Relaxed structures: GeSiO4

The Si and Ge atoms of GeSiO4 were arranged in different patterns on the sites that they share. All patterns used one cell of 24 atoms with 8 of these sites, and the atoms and the lattice relaxed.

GeSiO4 (C2), C2 order with 75% unlike pairs, relaxed in PBE (VASP):
{"group": "C2", "cell": {"a": 5.172, "b": 8.813, "c": 8.536, "beta": 92.77}, "sites": [["Ge", "4c", 0.0308, 0.3326, 0.3081], ["O", "2a", 0, 0.7225, 0], ["O", "2b", 0, 0.3992, 0.5], ["O", "4c", 0.053, 0.487, 0.814], ["O", "4c", 0.1487, 0.7733, 0.7096], ["O", "4c", 0.1722, 0.18, 0.7472], ["Si", "4c", 0.0283, 0.6662, 0.182]]}

GeSiO4 (P1), P1 order with 50% unlike pairs, relaxed in PBE (VASP):
24
Lattice="-2.6258 -4.4779 0.0238 7.5998 -4.4754 -0.036 -4.9449 0.3538 8.5176" pbc="T T T"
O 2.939 -7.717 0.054
Ge -0.106 -3 1.506
O -1.415 -1.818 1.464
Ge 2.301 -7.547 1.676
O 1.102 -6.27 1.75
O -0.789 -4.487 2.145
O 4.13 -4.534 2.245
O 1.246 -2.56 2.534
O 3.681 -7.283 2.743
Ge 4.939 -6.053 2.658
Si -0.198 -5.916 2.683
O 0.256 -5.847 4.24
O -1.82 -1.63 4.239
Si 0.086 -5.626 5.842
O -4.513 -3.842 5.936
Ge -2.259 -1.075 5.851
O 0.307 -4.054 6.178
O -1.404 -6.06 6.323
O -3.958 -1.273 6.253
O 1.177 -6.549 6.626
Si -4.866 -2.516 6.822
Si 0.207 -2.65 6.985
O -1.311 -2.039 6.967
O -4.495 -2.849 8.377

GeSiO4 (C2), C2 order with 38% unlike pairs, relaxed in PBE (VASP):
{"group": "C2", "cell": {"a": 17.57, "b": 8.816, "c": 5.193, "beta": 104.7}, "sites": [["Ge", "4c", 0.095, 0.6677, 0.0485], ["Ge", "4c", 0.1612, 0.8333, 0.6103], ["O", "2a", 0, 0.7454, 0], ["O", "2b", 0, 0.2137, 0.5], ["O", "4c", 0.0942, 0.4769, 0.1441], ["O", "4c", 0.0981, 0.9831, 0.6366], ["O", "4c", 0.1286, 0.6721, 0.7548], ["O", "4c", 0.1334, 0.2039, 0.341], ["O", "4c", 0.1374, 0.2595, 0.8448], ["O", "4c", 0.1606, 0.7843, 0.2803], ["O", "4c", 0.243, 0.3921, 0.234], ["Si", "4c", 0.0923, 0.1658, 0.5816], ["Si", "4c", 0.1523, 0.3318, 0.1402]]}

GeSiO4 (P1), P1 order with 25% unlike pairs, relaxed in PBE (VASP):
24
Lattice="-2.6105 -4.5031 0.028 7.6056 -4.5301 -0.0722 -4.975 0.3825 8.5366" pbc="T T T"
O 1.062 -6.266 1.5
O -1.436 -1.749 1.522
Ge 2.306 -7.515 1.556
Ge -0.192 -2.999 1.578
O 4.112 -4.477 2.111
O -0.996 -4.463 2.161
Ge 4.887 -5.98 2.63
O 3.622 -7.208 2.695
Ge -0.221 -5.966 2.68
O 1.125 -2.691 2.717
O 0.527 -5.915 4.261
O -1.971 -1.399 4.283
Si 0.196 -5.681 5.843
Si -2.301 -1.164 5.866
O -1.328 -6.118 6.199
O -4.717 -4.096 6.239
O 0.391 -4.11 6.188
O -3.826 -1.602 6.221
O 1.234 -6.597 6.7
O -1.263 -2.08 6.722
Si 0.251 -2.652 6.883
Si -4.857 -2.639 6.933
O -1.973 -7.281 8.494
O -4.471 -2.765 8.516
